Tetragonal Mo2Ga5 from first principles

The starting structure is that of V2Ga5 (P4/mbm), with V replaced by Mo.

How was it computed?
PBE: plane-wave DFT (GPAW), gave the structure
PET-OMat-S: machine-learned potential, relaxed for itself

Computing times, on virtual CPUs of a shared server
Method | k-points | One run
PBE (GPAW) | 4×4×12 | 1.9 min on 4 CPUs
PET-OMat-S | n/a | under 1 s on 1 CPU
One run is the wall time to compute the 14-atom cell from scratch, at fixed geometry with those k-points, plus any analysis of its bands, orbitals and charges, which differs between methods.

The density of states is a broadened average over interpolated bands, and can be 20% or more from the value at the Fermi level itself.

Where are the atoms?
The crystal is tetragonal (P4/mbm). Its primitive cell in extended XYZ format, in Å:
14
Lattice="9.1315 0 0 0 9.1315 0 0 0 2.7376" pbc="T T T"
Ga 5.106 6.403 0
Ga 6.403 4.026 0
Ga 7.295 8.591 0
Ga 1.837 0.54 0
Ga 0.54 7.295 0
Ga 8.591 1.837 0
Ga 4.026 2.729 0
Ga 2.729 5.106 0
Ga 4.566 0 0
Ga 0 4.566 0
Mo 6.204 1.638 1.369
Mo 7.493 6.204 1.369
Mo 1.638 2.927 1.369
Mo 2.927 7.493 1.369

What does the calculation predict?
Property | Method and value
Formation energy (eV/atom) | PBE gives −0.113, PET-OMat-S gives −0.091
Volume per atom (Å³) | PBE gives 16.31, PET-OMat-S gives 16.30
Density of states within 0.4 eV of E_F (states/eV per atom) | PBE gives 0.49

It has no band gap in PBE, and the states at the Fermi level are mainly Mo d.

What is known of its stability?
At 0 K, PET-OMat-S finds it unstable against strain.